Tetragonal Hf3Zr2CN4 from first principles

The starting structure is that of HfN (Fm-3m), with 2/5 of the Hf replaced by Zr and 1/5 of the N replaced by C in one ordered arrangement.

We optimised the atoms and lattice with plane-wave PBEsol, keeping the symmetry. For comparison we relaxed it with the machine-learned potential PET-OMat-S.

Computing times, on virtual CPUs of a shared AMD EPYC server
Method | k-points | One run
PBEsol | 9×9×9 | 73 s on 1 CPU
r2SCAN | 9×9×9 | 85 s on 1 CPU
HSE06 | 9×9×9 | 1.9 min on 16 CPUs
HISS | 9×9×9 | 77 s on 16 CPUs
PET-OMat-S | n/a | under 1 s on 1 CPU
One run is the wall time to compute the 10-atom cell from scratch, at fixed geometry with those k-points, plus any analysis of its bands, orbitals and charges, which differs between methods.

The formation energy's elemental references include diamond-cubic C. The density of states is a broadened average over interpolated bands, and can be 20% or more from the value at the Fermi level itself.

Property | Method and value
Formation energy (eV/atom) | PBEsol gives −1.723, PET-OMat-S gives −1.657
Volume per atom (Å³) | PBEsol gives 11.75, PET-OMat-S gives 12.04
Bulk modulus (GPa) | PBEsol gives 271, PET-OMat-S gives 240
Density of states at E_F (states/eV per atom) | PBEsol gives 0.28
Shear modulus (GPa) | PBEsol gives 172, PET-OMat-S gives 148
Debye temperature from elasticity (K) | PBEsol gives 572, PET-OMat-S gives 532
Highest phonon at Γ (cm⁻¹) | PBEsol gives 584, PET-OMat-S gives 573

It has no band gap in PBEsol, and the states at the Fermi level are mainly Hf d and Zr d. It has none in HSE06 or HISS either.

At 0 K, PBEsol finds no imaginary vibration at the zone centre.

Tetragonal, I4mm (No. 107), with a = 3.214 Å, c = 22.753 Å
C 2a (0, 0, 0.6990)
N 2a (0, 0, 0.0980), 2a (0, 0, 0.3018), 2a (0, 0, 0.9013), 2a (0, 0, 0.4998)
Zr 2a (0, 0, 0.2001), 2a (0, 0, 0.7998)
Hf 2a (0, 0, 0.9995), 2a (0, 0, 0.6003), 2a (0, 0, 0.4002)